Hexagonal WMo2ReSe8 from first principles

The starting structure is that of MoSe2 (P6_3/mmc), with 1/4 of the Mo replaced by Re and 1/4 of the Mo replaced by W in one ordered arrangement.

GPAW relaxed the cell in PBE+D3(BJ), with GPAW's PBE PAW data sets, plane waves to 500 eV, Gaussian smearing of 0.1 eV, D3(BJ) dispersion.

Computing times, on virtual CPUs of a shared server
Method | k-points | One run
PBE+D3(BJ) (GPAW) | 10×10×1 | 3.3 min on 8 CPUs
One run is the wall time to compute the 12-atom cell from scratch, at fixed geometry with those k-points, plus any analysis of its bands, orbitals and charges, which differs between methods.

A machine-learned potential finds that this structure, once disturbed, distorts and gains at least 16 meV per atom. The density of states is a broadened average over interpolated bands, and can be 20% or more from the value at the Fermi level itself. The spins were started parallel, and another order may lie lower. A review of the runs doubts the density of states, as the average over energy may be far from the value at the Fermi level itself, and can even change the other way.

Formation energy (eV/atom): PBE+D3(BJ) gives −0.505
Volume per atom (Å³): PBE+D3(BJ) gives 19.53
Density of states within 0.4 eV of E_F (states/eV per atom): PBE+D3(BJ) gives 0.26

It has no band gap in PBE+D3(BJ), and the states at the Fermi level are mainly Re d.

The crystal is hexagonal (P-6m2). Its primitive cell in fractional coordinates:
a, b, c = 3.268, 3.268, 25.338 Å; α, β, γ = 90°, 90°, 120°
Se 0.3333 0.6667 0.0662
Se 0.6667 0.3333 0.8178
Se 0.3333 0.6667 0.9338
Se 0.6667 0.3333 0.6853
Se 0.3333 0.6667 0.5667
Se 0.6667 0.3333 0.3147
Se 0.3333 0.6667 0.4333
Se 0.6667 0.3333 0.1822
Mo 0.3333 0.6667 0.7515
Mo 0.3333 0.6667 0.2485
W 0.6667 0.3333 0.5
Re 0.6667 0.3333 0